Relaxed structures: W2N3

In W2N3, every N atom was replaced by C, O or P. Each began in the structure of W2N3, and the atoms and the lattice relaxed within its symmetry.

W2N3 (P63/mmc), relaxed in rVV10 (our DFT code):
{"group": "P6_3/mmc", "cell": {"a": 2.934, "c": 15.492}, "sites": [["N", "2c", "1/3", "2/3", 0.25], ["N", "4f", "1/3", "2/3", 0.0822], ["W", "4f", "1/3", "2/3", 0.6542]]}

W2N3 (P63/mmc), relaxed in vdW-DF-cx (VASP):
{"group": "P6_3/mmc", "cell": {"a": 2.891, "c": 15.422}, "sites": [["N", "2c", "1/3", "2/3", 0.25], ["N", "4f", "1/3", "2/3", 0.0824], ["W", "4f", "1/3", "2/3", 0.6556]]}

W2N3 (P63/mmc), relaxed in optPBE-vdW (VASP):
{"group": "P6_3/mmc", "cell": {"a": 2.923, "c": 15.753}, "sites": [["N", "2c", "1/3", "2/3", 0.25], ["N", "4f", "1/3", "2/3", 0.0851], ["W", "4f", "1/3", "2/3", 0.6563]]}

W2N3 (P63/mmc), relaxed in LDA (SIESTA):
{"group": "P6_3/mmc", "cell": {"a": 2.871, "c": 15.033}, "sites": [["N", "2c", "1/3", "2/3", 0.25], ["N", "4f", "1/3", "2/3", 0.0801], ["W", "4f", "1/3", "2/3", 0.654]]}

W2C3 (P63/mmc), unstable to distortion according to a learned potential, relaxed in rVV10 (our DFT code):
{"group": "P6_3/mmc", "cell": {"a": 2.987, "c": 12.887}, "sites": [["C", "2c", "1/3", "2/3", 0.25], ["C", "4f", "1/3", "2/3", 0.0396], ["W", "4f", "1/3", "2/3", 0.6381]]}

W2C3 (P63/mmc), unstable to distortion according to a learned potential, relaxed in vdW-DF-cx (VASP):
{"group": "P6_3/mmc", "cell": {"a": 2.931, "c": 12.85}, "sites": [["C", "2c", "1/3", "2/3", 0.25], ["C", "4f", "1/3", "2/3", 0.037], ["W", "4f", "1/3", "2/3", 0.6387]]}

W2C3 (P63/mmc), unstable to distortion according to a learned potential, relaxed in r2SCAN+D3(BJ) (VASP):
{"group": "P6_3/mmc", "cell": {"a": 2.942, "c": 12.781}, "sites": [["C", "2c", "1/3", "2/3", 0.25], ["C", "4f", "1/3", "2/3", 0.0385], ["W", "4f", "1/3", "2/3", 0.6383]]}

W2C3 (P63/mmc), unstable to distortion according to a learned potential, relaxed in HSE06+D3(BJ) (our DFT code):
{"group": "P6_3/mmc", "cell": {"a": 2.895, "c": 12.702}, "sites": [["C", "2c", "1/3", "2/3", 0.25], ["C", "4f", "1/3", "2/3", 0.0371], ["W", "4f", "1/3", "2/3", 0.6386]]}

W2O3 (P63/mmc), unstable to distortion according to a learned potential, relaxed in vdW-DF-cx (VASP):
{"group": "P6_3/mmc", "cell": {"a": 2.779, "c": 16.984}, "sites": [["O", "2c", "1/3", "2/3", 0.25], ["O", "4f", "1/3", "2/3", 0.0764], ["W", "4f", "1/3", "2/3", 0.6515]]}

W2O3 (P63/mmc), unstable to distortion according to a learned potential, relaxed in r2SCAN+D3(BJ) (VASP):
{"group": "P6_3/mmc", "cell": {"a": 2.783, "c": 16.813}, "sites": [["O", "2c", "1/3", "2/3", 0.25], ["O", "4f", "1/3", "2/3", 0.0747], ["W", "4f", "1/3", "2/3", 0.6501]]}

W2O3 (P63/mmc), unstable to distortion according to a learned potential, relaxed in HSE06+D3(BJ) (our DFT code):
{"group": "P6_3/mmc", "cell": {"a": 2.754, "c": 16.509}, "sites": [["O", "2c", "1/3", "2/3", 0.25], ["O", "4f", "1/3", "2/3", 0.0738], ["W", "4f", "1/3", "2/3", 0.6496]]}

W2P3 (P63/mmc), unstable to distortion according to a learned potential, relaxed in vdW-DF-cx (VASP):
{"group": "P6_3/mmc", "cell": {"a": 3.113, "c": 18.64}, "sites": [["P", "2c", "1/3", "2/3", 0.25], ["P", "4f", "1/3", "2/3", 0.0694], ["W", "4f", "1/3", "2/3", 0.6604]]}

W2P3 (P63/mmc), unstable to distortion according to a learned potential, relaxed in optPBE-vdW (VASP):
{"group": "P6_3/mmc", "cell": {"a": 3.19, "c": 18.993}, "sites": [["P", "2c", "1/3", "2/3", 0.25], ["P", "4f", "1/3", "2/3", 0.0749], ["W", "4f", "1/3", "2/3", 0.6624]]}

W2P3 (P63/mmc), unstable to distortion according to a learned potential, relaxed in r2SCAN+D3(BJ) (VASP):
{"group": "P6_3/mmc", "cell": {"a": 3.149, "c": 18.565}, "sites": [["P", "2c", "1/3", "2/3", 0.25], ["P", "4f", "1/3", "2/3", 0.0732], ["W", "4f", "1/3", "2/3", 0.6616]]}

W2P3 (P63/mmc), unstable to distortion according to a learned potential, relaxed in HSE06+D3(BJ) (our DFT code):
{"group": "P6_3/mmc", "cell": {"a": 3.059, "c": 18.175}, "sites": [["P", "2c", "1/3", "2/3", 0.25], ["P", "4f", "1/3", "2/3", 0.0661], ["W", "4f", "1/3", "2/3", 0.6589]]}

W2P3 (P63/mmc), unstable to distortion according to a learned potential, relaxed in LDA (SIESTA):
{"group": "P6_3/mmc", "cell": {"a": 3.094, "c": 18.407}, "sites": [["P", "2c", "1/3", "2/3", 0.25], ["P", "4f", "1/3", "2/3", 0.0686], ["W", "4f", "1/3", "2/3", 0.6602]]}

W2C3 (P63/mmc), held on the lattice of W2N3, relaxed in rVV10 (our DFT code):
{"group": "P6_3/mmc", "cell": {"a": 2.934, "c": 15.492}, "sites": [["C", "2c", "1/3", "2/3", 0.25], ["C", "4f", "1/3", "2/3", 0.0827], ["W", "4f", "1/3", "2/3", 0.6541]]}

W2C3 (P63/mmc), held on the lattice of W2N3, relaxed in vdW-DF-cx (VASP):
{"group": "P6_3/mmc", "cell": {"a": 2.891, "c": 15.43}, "sites": [["C", "2c", "1/3", "2/3", 0.25], ["C", "4f", "1/3", "2/3", 0.0806], ["W", "4f", "1/3", "2/3", 0.6543]]}

W2C3 (P63/mmc), held on the lattice of W2N3, relaxed in r2SCAN+D3(BJ) (VASP):
{"group": "P6_3/mmc", "cell": {"a": 2.895, "c": 15.426}, "sites": [["C", "2c", "1/3", "2/3", 0.25], ["C", "4f", "1/3", "2/3", 0.0833], ["W", "4f", "1/3", "2/3", 0.6546]]}

W2C3 (P63/mmc), held on the lattice of W2N3, relaxed in HSE06+D3(BJ) (our DFT code):
{"group": "P6_3/mmc", "cell": {"a": 2.863, "c": 15.042}, "sites": [["C", "2c", "1/3", "2/3", 0.25], ["C", "4f", "1/3", "2/3", 0.0793], ["W", "4f", "1/3", "2/3", 0.6531]]}
